Magnetic moments of Er2Cr3Pd2 (Cmcm)

The starting structure is that of Li2Sm2Ge3 (Cmcm), with Sm replaced by Er, Ge replaced by Cr, and Li replaced by Pd.

VASP relaxed the atoms and the lattice in PBE, with PBE PAW potentials (Cr_pv, Pd, Er_3), a 520 eV cutoff, Gaussian smearing of 0.1 eV and 6×4×6 k-points along the computed cell's own vectors. The spins are collinear and spin–orbit coupling is left out, so no moment has an orbital part. An atom's moment is the part within a sphere round it, so the atoms' moments needn't add up to the cell's. In a test, such moments on V to Ni lay typically 0.2 to 0.4 μB from measured ordered moments. In a test, a search of spin orders like the one below ended with antiparallel spins for three in four known antiferromagnets, and with parallel ones for seven in eight ferromagnets.

Computing times, on virtual CPUs of a shared server
Method | k-points | Work | Runs | Total CPU time
PBE (VASP) | 6×4×6 | 1 cell of 14 atoms, relaxed | 15 | 21 h
A total includes any relaxation, mostly from another method's geometry, and further runs for band edges, spin states, other properties or references, whose cells and meshes can differ.

The 4f electrons of Er are frozen in the core, as in Er³⁺, so no computed moment includes theirs. By Hund's rules the free ion has 9 μB, from spin and orbit together, and a crystal's field can lower that. The PBE formation energy is against the pure elements, each relaxed by the same method, and has no fitted corrections. In a test on known compounds, such values lay typically 0.05 eV per atom from measured enthalpies, and over 0.18 in one case of ten. It doesn't show whether the crystal is stable against other compounds.

Net spin moment of the 14-atom cell, without the 4f electrons of Er: PBE gives 0.00 μB
Formation energy: PBE gives 0.007 eV/atom
Volume: PBE gives 18.61 Å³ per atom

In PBE the state given has antiparallel spins that cancel, and no gap or one of under 0.1 eV. Its spins started with sizes of 3 μB on some of the Cr. The crystal was first relaxed from a start with parallel spins, and two other patterns of signs were then tried at that geometry. The lower lay 23 meV per atom of Cr below the first state, so it was relaxed in its turn and is the one given. The first had parallel spins, with a net moment of 6.84 μB for this cell. An order that wasn't tried may lie lower. The relaxation kept the symmetry of the atoms and their starting spins. Any distortions of under 0.02 Å were then averaged out.

The crystal is orthorhombic (Cmcm). Its 14-atom cell in fractional coordinates:
a, b, c = 4.289, 6.817, 9.167 Å; α, β, γ = 90°, 76.47°, 90°
Cr 0.0472 0.9277 0.9055
Cr 0.9528 0.0723 0.0945
Cr 0.0472 0.5723 0.9055
Cr 0.9528 0.4277 0.0945
Cr 0.2774 0.75 0.4452
Cr 0.7226 0.25 0.5548
Pd 0.1824 0.4524 0.6351
Pd 0.8176 0.5476 0.3649
Pd 0.1824 0.0476 0.6351
Pd 0.8176 0.9524 0.3649
Er 0.4476 0.75 0.1048
Er 0.5524 0.25 0.8952
Er 0.6551 0.75 0.6897
Er 0.3449 0.25 0.3103

Spin moments in μB, without the 4f electrons of Er, in the same order of atoms:
PBE: 0.64 −0.64 0.64 −0.64 3.30 −3.30 0.01 −0.01 0.01 −0.01 −0.09 0.09 −0.01 0.01